Tetragonal Fe7Co5MnNi from first principles

This crystal was modelled from Fe7Co5PdNi (P4mm; itself made from CoFe by substitution) by replacing Pd by Mn.

The geometry is from PBEsol (VASP, 500 eV cutoff) under symmetry constraints. Single-point runs followed with N12 (VASP). Values from the machine-learned potential PET-OMat-S follow a separate relaxation.

Computing times, on virtual CPUs of a shared Intel Xeon server
Method | k-points | One run
PBEsol (VASP) | 12×12×2 | 6.8 min on 16 CPUs
N12 (VASP) | 12×12×2 | 15 min on 8 CPUs
PET-OMat-S | n/a | under 1 s on 1 CPU
One run is the wall time to compute the 14-atom cell from scratch, at fixed geometry with those k-points, plus any analysis of its bands, orbitals and charges, which differs between methods.

The formation energy's elemental references include antiferromagnetic fcc Mn. N12 is a nonseparable gradient functional of the Minnesota family, fitted to molecules and solids. The density of states is a broadened average over interpolated bands, and can be 20% or more from the value at the Fermi level itself. The spins were started parallel, and another order may lie lower.

The crystal is tetragonal (P4mm). Its primitive cell in extended XYZ format, in Å:
14
Lattice="2.8003 0 0 0 2.8003 0 0 0 19.5378" pbc="T T T"
Fe 0 0 19.524
Fe 0 0 2.784
Fe 0 0 5.583
Fe 0 0 8.361
Fe 0 0 11.182
Fe 0 0 13.96
Fe 0 0 16.758
Co 1.4 1.4 1.396
Co 1.4 1.4 4.185
Co 1.4 1.4 6.986
Co 1.4 1.4 12.555
Co 1.4 1.4 15.349
Ni 1.4 1.4 9.77
Mn 1.4 1.4 18.14

Property | PBEsol | PET-OMat-S | N12
Formation energy (eV/atom) | 0.020 | −0.010 | n/a
Spin moment per atom (μB) | 2.06 | n/a | 2.00
Volume per atom (Å³) | 10.94 | 11.42 | n/a
Bulk modulus (GPa) | n/a | 177 | n/a
Density of states within 0.4 eV of E_F (states/eV per atom) | 1.05 | n/a | 1.15

It has no band gap in PBEsol. In Quantum ESPRESSO, PBEsol converged to another spin state.

At 0 K, PET-OMat-S finds it unstable, with imaginary vibration in a supercell of 56 atoms (down to 61i cm⁻¹).